Relaxed structures: Hf2SnS6

Hydrostatic pressure was applied to Hf2SnS6. The atoms and the lattice relaxed at each pressure.

Hf2SnS6 (P-3m1), relaxed in HSE06+D3 (VASP):
{"group": "P-3m1", "cell": {"a": 3.626, "c": 18.131}, "sites": [["Hf", "2c", 0, 0, 0.334], ["S", "2d", "1/3", "2/3", 0.0804], ["S", "2d", "1/3", "2/3", 0.4128], ["S", "2d", "1/3", "2/3", 0.7448], ["Sn", "1a", 0, 0, 0]]}

Hf2SnS6 (P-3m1), relaxed in rVV10 (our DFT code):
{"group": "P-3m1", "cell": {"a": 3.69, "c": 17.584}, "sites": [["Hf", "2c", 0, 0, 0.3342], ["S", "2d", "1/3", "2/3", 0.0856], ["S", "2d", "1/3", "2/3", 0.4164], ["S", "2d", "1/3", "2/3", 0.748], ["Sn", "1a", 0, 0, 0]]}

Hf2SnS6 (P-3m1), relaxed in r2SCAN+D3(BJ) (our DFT code):
{"group": "P-3m1", "cell": {"a": 3.639, "c": 17.71}, "sites": [["Hf", "2c", 0, 0, 0.3342], ["S", "2d", "1/3", "2/3", 0.0829], ["S", "2d", "1/3", "2/3", 0.415], ["S", "2d", "1/3", "2/3", 0.7466], ["Sn", "1a", 0, 0, 0]]}

Hf2SnS6 (P-3m1), relaxed in LDA (VASP):
{"group": "P-3m1", "cell": {"a": 3.583, "c": 17.105}, "sites": [["Hf", "2c", 0, 0, 0.3345], ["S", "2d", "1/3", "2/3", 0.0872], ["S", "2d", "1/3", "2/3", 0.4183], ["S", "2d", "1/3", "2/3", 0.7493], ["Sn", "1a", 0, 0, 0]]}

Hf2SnS6 (P-3m1), relaxed in r2SCAN+D3(BJ)+SOC (our DFT code):
{"group": "P-3m1", "cell": {"a": 3.637, "c": 17.71}, "sites": [["Hf", "2c", 0, 0, 0.3342], ["S", "2d", "1/3", "2/3", 0.0829], ["S", "2d", "1/3", "2/3", 0.4151], ["S", "2d", "1/3", "2/3", 0.7466], ["Sn", "1a", 0, 0, 0]]}

Hf2SnS6 (P-3m1), relaxed in SCAN+rVV10 (VASP):
{"group": "P-3m1", "cell": {"a": 3.629, "c": 17.749}, "sites": [["Hf", "2c", 0, 0, 0.3337], ["S", "2d", "1/3", "2/3", 0.083], ["S", "2d", "1/3", "2/3", 0.4138], ["S", "2d", "1/3", "2/3", 0.7465], ["Sn", "1a", 0, 0, 0]]}

Hf2SnS6 (P-3m1), relaxed in optB88-vdW (CP2K):
{"group": "P-3m1", "cell": {"a": 3.659, "c": 17.431}, "sites": [["Hf", "2c", 0, 0, 0.3355], ["S", "2d", "1/3", "2/3", 0.0868], ["S", "2d", "1/3", "2/3", 0.4173], ["S", "2d", "1/3", "2/3", 0.7464], ["Sn", "1a", 0, 0, 0]]}

Hf2SnS6 (P-3m1), at 0.5 GPa, relaxed in HSE06+D3 (VASP):
{"group": "P-3m1", "cell": {"a": 3.618, "c": 17.816}, "sites": [["Hf", "2c", 0, 0, 0.3339], ["S", "2d", "1/3", "2/3", 0.0818], ["S", "2d", "1/3", "2/3", 0.4142], ["S", "2d", "1/3", "2/3", 0.7464], ["Sn", "1a", 0, 0, 0]]}

Hf2SnS6 (P-3m1), at 0.5 GPa, relaxed in rVV10 (our DFT code):
{"group": "P-3m1", "cell": {"a": 3.682, "c": 17.406}, "sites": [["Hf", "2c", 0, 0, 0.3341], ["S", "2d", "1/3", "2/3", 0.0865], ["S", "2d", "1/3", "2/3", 0.4172], ["S", "2d", "1/3", "2/3", 0.749], ["Sn", "1a", 0, 0, 0]]}

Hf2SnS6 (P-3m1), at 0.5 GPa, relaxed in r2SCAN+D3(BJ) (our DFT code):
{"group": "P-3m1", "cell": {"a": 3.632, "c": 17.49}, "sites": [["Hf", "2c", 0, 0, 0.3341], ["S", "2d", "1/3", "2/3", 0.084], ["S", "2d", "1/3", "2/3", 0.416], ["S", "2d", "1/3", "2/3", 0.7478], ["Sn", "1a", 0, 0, 0]]}

Hf2SnS6 (P-3m1), at 0.5 GPa, relaxed in LDA (VASP):
{"group": "P-3m1", "cell": {"a": 3.576, "c": 16.934}, "sites": [["Hf", "2c", 0, 0, 0.3344], ["S", "2d", "1/3", "2/3", 0.0881], ["S", "2d", "1/3", "2/3", 0.4191], ["S", "2d", "1/3", "2/3", 0.7504], ["Sn", "1a", 0, 0, 0]]}

Hf2SnS6 (P-3m1), at 0.5 GPa, relaxed in r2SCAN+D3(BJ)+SOC (our DFT code):
{"group": "P-3m1", "cell": {"a": 3.63, "c": 17.495}, "sites": [["Hf", "2c", 0, 0, 0.3341], ["S", "2d", "1/3", "2/3", 0.084], ["S", "2d", "1/3", "2/3", 0.416], ["S", "2d", "1/3", "2/3", 0.7478], ["Sn", "1a", 0, 0, 0]]}

Hf2SnS6 (P-3m1), at 1 GPa, relaxed in HSE06+D3 (VASP):
{"group": "P-3m1", "cell": {"a": 3.611, "c": 17.568}, "sites": [["Hf", "2c", 0, 0, 0.3338], ["S", "2d", "1/3", "2/3", 0.083], ["S", "2d", "1/3", "2/3", 0.4153], ["S", "2d", "1/3", "2/3", 0.7477], ["Sn", "1a", 0, 0, 0]]}

Hf2SnS6 (P-3m1), at 1 GPa, relaxed in rVV10 (our DFT code):
{"group": "P-3m1", "cell": {"a": 3.674, "c": 17.256}, "sites": [["Hf", "2c", 0, 0, 0.3341], ["S", "2d", "1/3", "2/3", 0.0872], ["S", "2d", "1/3", "2/3", 0.4179], ["S", "2d", "1/3", "2/3", 0.7498], ["Sn", "1a", 0, 0, 0]]}

Hf2SnS6 (P-3m1), at 1 GPa, relaxed in r2SCAN+D3(BJ) (our DFT code):
{"group": "P-3m1", "cell": {"a": 3.625, "c": 17.317}, "sites": [["Hf", "2c", 0, 0, 0.334], ["S", "2d", "1/3", "2/3", 0.0848], ["S", "2d", "1/3", "2/3", 0.4168], ["S", "2d", "1/3", "2/3", 0.7488], ["Sn", "1a", 0, 0, 0]]}

Hf2SnS6 (P-3m1), at 1 GPa, relaxed in LDA (VASP):
{"group": "P-3m1", "cell": {"a": 3.569, "c": 16.788}, "sites": [["Hf", "2c", 0, 0, 0.3343], ["S", "2d", "1/3", "2/3", 0.0889], ["S", "2d", "1/3", "2/3", 0.4199], ["S", "2d", "1/3", "2/3", 0.7513], ["Sn", "1a", 0, 0, 0]]}

Hf2SnS6 (P-3m1), at 1 GPa, relaxed in r2SCAN+D3(BJ)+SOC (our DFT code):
{"group": "P-3m1", "cell": {"a": 3.623, "c": 17.32}, "sites": [["Hf", "2c", 0, 0, 0.334], ["S", "2d", "1/3", "2/3", 0.0848], ["S", "2d", "1/3", "2/3", 0.4168], ["S", "2d", "1/3", "2/3", 0.7487], ["Sn", "1a", 0, 0, 0]]}

Hf2SnS6 (P-3m1), at 1.5 GPa, relaxed in HSE06+D3 (VASP):
{"group": "P-3m1", "cell": {"a": 3.603, "c": 17.362}, "sites": [["Hf", "2c", 0, 0, 0.3338], ["S", "2d", "1/3", "2/3", 0.084], ["S", "2d", "1/3", "2/3", 0.4163], ["S", "2d", "1/3", "2/3", 0.7487], ["Sn", "1a", 0, 0, 0]]}

Hf2SnS6 (P-3m1), at 1.5 GPa, relaxed in rVV10 (our DFT code):
{"group": "P-3m1", "cell": {"a": 3.666, "c": 17.128}, "sites": [["Hf", "2c", 0, 0, 0.334], ["S", "2d", "1/3", "2/3", 0.0879], ["S", "2d", "1/3", "2/3", 0.4185], ["S", "2d", "1/3", "2/3", 0.7506], ["Sn", "1a", 0, 0, 0]]}

Hf2SnS6 (P-3m1), at 1.5 GPa, relaxed in r2SCAN+D3(BJ) (our DFT code):
{"group": "P-3m1", "cell": {"a": 3.618, "c": 17.171}, "sites": [["Hf", "2c", 0, 0, 0.334], ["S", "2d", "1/3", "2/3", 0.0855], ["S", "2d", "1/3", "2/3", 0.4175], ["S", "2d", "1/3", "2/3", 0.7496], ["Sn", "1a", 0, 0, 0]]}

Hf2SnS6 (P-3m1), at 1.5 GPa, relaxed in LDA (VASP):
{"group": "P-3m1", "cell": {"a": 3.562, "c": 16.674}, "sites": [["Hf", "2c", 0, 0, 0.3342], ["S", "2d", "1/3", "2/3", 0.0895], ["S", "2d", "1/3", "2/3", 0.4204], ["S", "2d", "1/3", "2/3", 0.7521], ["Sn", "1a", 0, 0, 0]]}

Hf2SnS6 (P-3m1), at 1.5 GPa, relaxed in r2SCAN+D3(BJ)+SOC (our DFT code):
{"group": "P-3m1", "cell": {"a": 3.615, "c": 17.174}, "sites": [["Hf", "2c", 0, 0, 0.334], ["S", "2d", "1/3", "2/3", 0.0855], ["S", "2d", "1/3", "2/3", 0.4175], ["S", "2d", "1/3", "2/3", 0.7496], ["Sn", "1a", 0, 0, 0]]}

Hf2SnS6 (P-3m1), at 1.5 GPa, relaxed in optB88-vdW (CP2K):
{"group": "P-3m1", "cell": {"a": 3.638, "c": 16.981}, "sites": [["Hf", "2c", 0, 0, 0.3353], ["S", "2d", "1/3", "2/3", 0.089], ["S", "2d", "1/3", "2/3", 0.4194], ["S", "2d", "1/3", "2/3", 0.749], ["Sn", "1a", 0, 0, 0]]}
